Computed properties of TiTa2NbO8 (Pmmm)

TiTa2NbO8 was modelled from TiV2NbO8 (Pmmm; itself made from VO2 by substitution) by replacing V by Ta.

How was it computed?
Structure relaxed by PBE in the program VASP. Relaxed separately: the machine-learned potential PET-OMat-S.

Computing times, on virtual CPUs of a shared server
Method | k-points | One run
PBE (VASP) | 11×5×5 | 2.9 min on 6 CPUs
PET-OMat-S | n/a | under 1 s on 1 CPU
One run is the wall time to compute the 12-atom cell from scratch, at fixed geometry with those k-points, plus any analysis of its bands, orbitals and charges, which differs between methods.

A machine-learned potential finds that this structure, once disturbed, distorts and gains at least 9 meV per atom. The density of states is a broadened average over interpolated bands, and can be 20% or more from the value at the Fermi level itself. PBE often misses the gap of magnetic compounds like this one. The spins were started parallel, and another order may lie lower.

Where are the atoms?
The crystal is orthorhombic (Pmmm). Its primitive cell in POSCAR format:
TiTa2NbO8
1.0
-2.9673 0 0
0 -6.9452 0
0 0 6.8575
O Ti Ta Nb
8 1 2 1
Direct
0 0 0.6998
0 0 0.3002
0.5 0.2995 0.5
0.5 0.7005 0.5
0 0.5 0.2076
0 0.5 0.7924
0.5 0.7872 0
0.5 0.2128 0
0.5 0 0.5
0 0.5 0.5
0.5 0.5 0
0 0 0

What does the calculation predict?
Property | PBE | PET-OMat-S
Formation energy (eV/atom) | −2.706 | n/a
Spin moment per atom (μB) | 0.06 | n/a
Volume per atom (Å³) | 11.78 | 11.85
Bulk modulus (GPa) | n/a | 218
Density of states within 0.4 eV of E_F (states/eV per atom) | 0.48 | n/a

It has no band gap in PBE, and the states at the Fermi level are mainly Ta d, Ti d and Nb d.

What is known of its stability?
At 0 K, PET-OMat-S finds it unstable, with imaginary vibration in a supercell of 24 atoms (down to 241i cm⁻¹).